Relaxed structures: CdP2

In CdP2, one Cd atom in 8 was replaced by Al, Au or Tl. All runs used one cell of 24 atoms, in which the atoms and the lattice relaxed.

CdP2 (Pna21), relaxed in r2SCAN+D4:
{"group": "Pna2_1", "cell": {"a": 9.896, "b": 5.409, "c": 5.176}, "sites": [["Cd", "4a", 0.1526, 0.8988, 0.9993], ["P", "4a", 0.0065, 0.273, 0.8507], ["P", "4a", 0.1202, 0.559, 0.6539]]}

Al substituting for Cd in CdP2 (Pna21), 1 in 8, relaxed in r2SCAN:
24
Lattice="0.0471 -5.3729 -5.2085 0.0018 5.4238 -5.2607 9.763 -0.0416 -0.0464" pbc="T T T"
P 3.616 0.31 -9.705
P 4.792 -1.249 -8.723
P 0.114 -1.338 -8.649
Cd 8.332 0.566 -7.869
Cd 3.397 2.191 -7.865
P 6.07 -0.365 -7.135
P 1.256 -2.379 -7.01
P 1.202 3.172 -6.956
P 4.99 1.196 -6.079
P 4.895 -4.205 -6.027
P 0.109 1.552 -5.96
P 0.148 -3.988 -5.935
Cd 6.421 -2.198 -5.292
Cd 1.527 -0.543 -5.266
Cd 6.386 3.261 -5.316
Al 1.374 4.896 -5.249
P 3.766 0.301 -4.478
P 8.677 -3.057 -4.4
P 8.625 2.437 -4.45
P 4.872 -1.253 -3.453
P 9.758 -1.435 -3.425
Cd 8.282 0.574 -2.681
Cd 3.371 2.092 -2.7
P 6.049 -0.336 -1.828

Al substituting for Cd in CdP2 (Pna21), 1 in 8, relaxed in PBEsol:
24
Lattice="0.0424 -5.3311 -5.1695 0.0009 5.3732 -5.2126 9.7041 -0.0381 -0.0412" pbc="T T T"
P 3.597 0.318 -9.611
P 0.095 -1.327 -8.572
P 4.77 -1.257 -8.647
Cd 8.273 0.56 -7.798
Cd 3.372 2.166 -7.796
P 6.043 -0.369 -7.061
P 1.253 -2.357 -6.953
P 1.198 3.131 -6.907
P 4.872 -4.151 -5.985
P 4.953 1.204 -6.028
P 0.13 -3.964 -5.901
P 0.1 1.509 -5.915
Cd 6.348 3.228 -5.263
Cd 6.382 -2.177 -5.245
Cd 1.516 -0.541 -5.223
Al 1.38 4.845 -5.205
P 8.606 -3.034 -4.359
P 3.727 0.305 -4.432
P 8.558 2.403 -4.402
P 9.695 -1.404 -3.401
P 4.84 -1.26 -3.427
Cd 8.224 0.567 -2.653
Cd 3.353 2.075 -2.671
P 6.024 -0.343 -1.808

Al substituting for Cd in CdP2 (Pna21), 1 in 8, relaxed in r2SCAN+D4:
24
Lattice="0.0473 -5.3475 -5.1838 0.0016 5.3983 -5.2359 9.7247 -0.0419 -0.0464" pbc="T T T"
P 3.602 0.309 -9.658
P 4.773 -1.25 -8.682
P 0.115 -1.327 -8.602
Cd 8.296 0.565 -7.831
Cd 3.378 2.178 -7.829
P 6.049 -0.365 -7.102
P 1.253 -2.369 -6.975
P 1.199 3.159 -6.923
P 4.971 1.194 -6.051
P 4.876 -4.178 -5.998
P 0.144 -3.975 -5.908
P 0.108 1.54 -5.93
Cd 6.403 -2.186 -5.271
Cd 6.366 3.247 -5.292
Cd 1.523 -0.54 -5.242
Al 1.373 4.873 -5.223
P 3.751 0.296 -4.459
P 8.642 -3.042 -4.38
P 8.589 2.427 -4.426
P 9.719 -1.421 -3.408
P 4.855 -1.255 -3.437
Cd 8.242 0.575 -2.671
Cd 3.352 2.077 -2.691
P 6.027 -0.334 -1.818

Au substituting for Cd in CdP2 (Pna21), 1 in 8, relaxed in r2SCAN:
24
Lattice="-0.0243 -5.4213 -5.1626 0.0392 5.4162 -5.1575 9.8688 0.0576 -0.014" pbc="T T T"
P 3.654 0.348 -9.561
P 0.003 -1.482 -8.6
P 4.819 -1.177 -8.539
Cd 8.394 0.559 -7.785
Cd 3.412 2.212 -7.738
P 1.185 -2.396 -6.955
P 6.127 -0.296 -6.989
P 1.191 3.112 -6.827
P 4.95 -4.153 -5.925
P 0.112 -3.986 -5.903
P 5.025 1.255 -5.95
P 0.055 1.477 -5.937
Cd 6.432 -2.149 -5.182
Cd 1.523 -0.541 -5.187
Cd 6.445 3.291 -5.16
Au 1.595 4.812 -5.121
P 8.723 -2.985 -4.381
P 3.766 0.344 -4.389
P 8.694 2.422 -4.362
P 9.835 -1.416 -3.354
P 4.878 -1.198 -3.354
Cd 8.376 0.597 -2.567
Cd 3.442 2.192 -2.618
P 6.112 -0.274 -1.776

Au substituting for Cd in CdP2 (Pna21), 1 in 8, relaxed in PBEsol:
24
Lattice="-0.0262 -5.3703 -5.1276 0.0404 5.3633 -5.1204 9.7891 0.0603 -0.0133" pbc="T T T"
P 3.61 0.355 -9.492
P 0.006 -1.453 -8.537
P 4.782 -1.177 -8.488
Cd 8.319 0.553 -7.721
Cd 3.384 2.189 -7.686
P 1.185 -2.37 -6.897
P 6.087 -0.304 -6.93
P 1.201 3.098 -6.773
P 4.91 -4.1 -5.89
P 0.106 -3.976 -5.871
P 4.982 1.258 -5.912
P 0.059 1.451 -5.904
Cd 1.512 -0.539 -5.15
Cd 6.387 -2.131 -5.146
Cd 6.4 3.257 -5.123
Au 1.554 4.802 -5.087
P 3.723 0.35 -4.351
P 8.641 -2.972 -4.343
P 8.62 2.394 -4.325
P 9.758 -1.392 -3.338
P 4.84 -1.204 -3.337
Cd 8.304 0.591 -2.555
Cd 3.417 2.174 -2.597
P 6.076 -0.282 -1.761

Au substituting for Cd in CdP2 (Pna21), 1 in 8, relaxed in r2SCAN+D4:
24
Lattice="-0.0281 -5.3946 -5.1384 0.0396 5.3909 -5.1346 9.8324 0.0614 -0.0108" pbc="T T T"
P 3.635 0.353 -9.512
P 0.002 -1.471 -8.558
P 4.796 -1.172 -8.496
Cd 8.356 0.561 -7.748
Cd 3.395 2.206 -7.698
P 6.105 -0.292 -6.955
P 1.179 -2.386 -6.922
P 1.185 3.1 -6.797
P 4.928 -4.125 -5.892
P 0.108 -3.975 -5.879
P 5.006 1.257 -5.919
P 0.053 1.465 -5.912
Cd 6.412 -2.134 -5.157
Cd 1.521 -0.54 -5.165
Cd 6.425 3.28 -5.134
Au 1.589 4.795 -5.104
P 8.687 -2.969 -4.36
P 3.749 0.344 -4.367
P 8.661 2.415 -4.339
P 9.796 -1.402 -3.339
P 4.86 -1.195 -3.334
Cd 8.338 0.6 -2.555
Cd 3.428 2.181 -2.604
P 6.091 -0.27 -1.764

Tl substituting for Cd in CdP2 (Pna21), 1 in 8, relaxed in r2SCAN:
24
Lattice="-0.0418 -5.4931 -5.2299 -0.04 5.4562 -5.1917 10.0412 0.0016 0.0772" pbc="T T T"
P 3.879 0.318 -9.522
P 9.898 -1.533 -8.572
P 4.946 -1.26 -8.504
Cd 8.437 0.504 -7.779
Cd 3.487 2.146 -7.747
P 1.11 2.838 -7.128
P 1.099 -2.396 -7.037
P 6.185 -0.335 -6.914
P 5.099 -4.239 -5.952
P -0.023 1.397 -5.999
P 9.96 -3.903 -5.95
P 5.047 1.223 -5.907
Tl 1.576 4.928 -5.371
Cd 1.493 -0.581 -5.196
Cd 6.473 -2.157 -5.122
Cd 6.514 3.267 -5.142
P 8.804 2.397 -4.358
P 8.73 -3.033 -4.341
P 3.756 0.33 -4.337
P 9.937 -1.549 -3.314
P 4.889 -1.216 -3.301
Cd 8.498 0.532 -2.555
Cd 3.464 2.191 -2.512
P 6.215 -0.327 -1.761

Tl substituting for Cd in CdP2 (Pna21), 1 in 8, relaxed in PBEsol:
24
Lattice="-0.0329 -5.4415 -5.1832 -0.0372 5.413 -5.1539 9.9559 -0.004 0.066" pbc="T T T"
P 3.842 0.323 -9.453
P 9.823 -1.504 -8.513
P 4.912 -1.269 -8.448
Cd 8.374 0.504 -7.723
Cd 3.455 2.128 -7.692
P 1.118 -2.357 -6.971
P 1.124 2.849 -7.049
P 6.155 -0.343 -6.863
P -0.015 1.377 -5.953
P 5.067 -4.189 -5.918
P 9.881 -3.88 -5.92
P 5.01 1.225 -5.876
Tl 1.553 4.901 -5.313
Cd 1.49 -0.568 -5.152
Cd 6.429 -2.14 -5.085
Cd 6.462 3.235 -5.111
P 8.655 -3.017 -4.303
P 3.72 0.336 -4.305
P 8.717 2.362 -4.331
P 9.862 -1.514 -3.301
P 4.852 -1.227 -3.29
Cd 8.421 0.523 -2.551
Cd 3.435 2.166 -2.498
P 6.177 -0.344 -1.749

Tl substituting for Cd in CdP2 (Pna21), 1 in 8, relaxed in r2SCAN+D4:
24
Lattice="-0.041 -5.4701 -5.201 -0.0458 5.4289 -5.1583 10.0048 -0.0045 0.082" pbc="T T T"
P 3.851 0.3 -9.459
P 9.872 -1.522 -8.531
P 4.922 -1.273 -8.447
Cd 8.401 0.489 -7.734
Cd 3.464 2.123 -7.695
P 1.101 2.811 -7.084
P 1.097 -2.38 -6.998
P 6.163 -0.344 -6.87
P -0.033 1.377 -5.958
P 5.078 -4.222 -5.911
P 9.923 -3.89 -5.907
P 5.03 1.215 -5.868
Tl 1.577 4.907 -5.367
Cd 1.492 -0.581 -5.164
Cd 6.447 -2.153 -5.083
Cd 6.491 3.247 -5.106
P 8.693 -3.019 -4.308
P 3.737 0.325 -4.307
P 8.767 2.385 -4.325
P 9.9 -1.54 -3.283
P 4.865 -1.219 -3.274
Cd 8.463 0.53 -2.531
Cd 3.441 2.171 -2.488
P 6.192 -0.33 -1.747
